Trigonal In4AlN2As3 from first principles

In4AlN2As3 was derived from In4AlP2As3 (R3m; itself made from InAs by substitution) by replacing P by N.

The geometry is from PBE (VASP, 520 eV cutoff) under symmetry constraints. Values from the machine-learned potential PET-OMAD-S and r2SCAN+D3(BJ) (VASP) follow a separate relaxation.

Computing times, on virtual CPUs of a shared server
Method | k-points | One run
PBE (VASP) | 8×8×8 | 3.6 min on 4 CPUs
r2SCAN+D3(BJ) (VASP) | 8×8×8 | 4.3 min on 16 CPUs
PET-OMAD-S | n/a | under 1 s on 1 CPU
One run is the wall time to compute the 10-atom cell from scratch, at fixed geometry with those k-points, plus any analysis of its bands, orbitals and charges, which differs between methods.

A machine-learned potential finds that this structure, once disturbed, distorts and gains at least 145 meV per atom. The density of states is a broadened average over interpolated bands, and can be 20% or more from the value at the Fermi level itself.

data_In4AlN2As3
_symmetry_space_group_name_H-M 'R3m'
_symmetry_Int_Tables_number 160
_cell_length_a 3.938
_cell_length_b 3.938
_cell_length_c 50.244
_cell_angle_alpha 90
_cell_angle_beta 90
_cell_angle_gamma 120
loop_
_atom_site_label
_atom_site_fract_x
_atom_site_fract_y
_atom_site_fract_z
Al1 0 0 0.4572
N1 0 0 0.5983
N2 0 0 0.7986
As1 0 0 0.9991
As2 0 0 0.2
As3 0 0 0.4081
In1 0 0 0.6416
In2 0 0 0.2534
In3 0 0 0.8425
In4 0 0 0.0513

At 0 K, PET-OMAD-S finds it unstable against strain. In PBE it is unstable against its elements.

Property | Method and value
Formation energy (eV/atom) | PBE gives 0.088, PET-OMAD-S gives 0.061
Volume per atom (Å³) | PBE gives 22.49, PET-OMAD-S gives 21.54, r2SCAN+D3(BJ) gives 21.46
Density of states at E_F (states/eV per atom) | PBE gives 0.17, r2SCAN+D3(BJ) gives 0.13

It has no band gap in PBE.